Computed properties of TiTaAuC (R3m)

The starting structure is a calculated one from the Alexandria database (agm005196812).

Method
We optimised the atoms and lattice with plane-wave r2SCAN in our DFT code, keeping the symmetry. For comparison we relaxed it with PBEsol (our DFT code).

Computing times, on virtual CPUs of a shared AMD EPYC server
Method | k-points | One run
r2SCAN (our DFT code) | 13×13×13 | 68 s on 1 CPU
PBEsol (our DFT code) | 13×13×13 | 36 s on 1 CPU
TM (VASP) | 13×13×13 | not given
r2SCAN+rVV10 (our DFT code) | 13×13×13 | 35 s on 1 CPU
HSE06 (our DFT code) | 11×11×11 | 39 s on 8 CPUs
RPA@r2SCAN (VASP) | n/a | not given
PBEsol+DMFT (w2dynamics) | 14×14×14 | not given
One run is the wall time to compute the 4-atom cell from scratch, at fixed geometry with those k-points, plus any analysis of its bands, orbitals and charges, which differs between methods. The RPA's time for a cell covers about twenty starts of its program, on the primitive cell and several k-meshes, which count as one run. DMFT's k-points and times are for primitive cells, which can have fewer atoms, and one run covers its bands and all the iterations of its loop.

The formation energy's elemental references include diamond-cubic C. The plasma energy is the unscreened one, from the bands' slopes on the Fermi surface, which was sampled on a fine grid of its own, and not on the k-mesh. It is not the plasmon's energy, which is shifted by transitions between bands. Among metals that have been measured, Drude fits to optical data mostly come within 10% of such values for simple and noble metals. They are up to about 40% lower for transition metals and their compounds, and lower still for strongly correlated ones. The mean over directions is a root mean square, and can be far from the value in any one direction: here the values in the basal plane and along c differ by a factor of up to 1.7. Spin-orbit coupling can matter with Au and Ta: in tests on metals with 5d elements, it lowered the plasma energy by 5% typically and 17% at most. The resistivity is only the part that phonons cause in a perfect, ordered crystal, by the Boltzmann equation with harmonic phonons and no thermal expansion. In tests, half of 74 compounds measured 1.1 to 2 times r2SCAN's value, or 1.2 to 2.1 times PBEsol's, in part from their defects. A quarter measured more, carbides often several times as much, and a few about a third less than was computed. Spin-orbit coupling is left out, and can matter with Au or Ta: in tests with Ta, W, Re, Ir and Pt, leaving it out put the resistivity 4 to 36% low. The mean over directions is the inverse of the mean conductivity, and is near a polycrystal's value.

Properties
Method | Formation energy (eV/atom) | Volume per atom (Å³) | Resistivity from phonons at 300 K (mean over directions), in μΩ cm | Drude plasma energy (mean over directions), in eV
r2SCAN | −0.647 | 14.32 | 36.6 | 2.42
PBEsol | −0.617 | 14.02 | n/a | 1.82

It has no band gap in r2SCAN, and the states at the Fermi level are mainly Ti d and Ta d. It has none in HSE06 either. Dynamical mean-field theory (PBEsol+DMFT in w2dynamics; U = 3.7 eV and J = 0.57 eV on Ti d) describes the paramagnet at 600 K. Such results depend on U and J. The paramagnet is a Fermi liquid. It has a mass enhancement of 1.1 and no large unscreened d moment.

Stability
At 0 K, r2SCAN finds no imaginary vibration in a supercell of 500 atoms. The RPA's numerical error is about 5 meV per atom in a crystal with a clear gap and 15 in one without, or at times three times that, so it doesn't resolve smaller differences. In RPA@r2SCAN (VASP), at the r2SCAN geometry, this crystal's formation energy from the elements is −0.571 eV/atom.

Structure
data_TiTaAuC
_symmetry_space_group_name_H-M 'R3m'
_symmetry_Int_Tables_number 160
_cell_length_a 3.109
_cell_length_b 3.109
_cell_length_c 20.533
_cell_angle_alpha 90
_cell_angle_beta 90
_cell_angle_gamma 120
loop_
_atom_site_label
_atom_site_fract_x
_atom_site_fract_y
_atom_site_fract_z
C1 0 0 0.6106
Ti1 0 0 0.0005
Ta1 0 0 0.2198
Au1 0 0 0.7757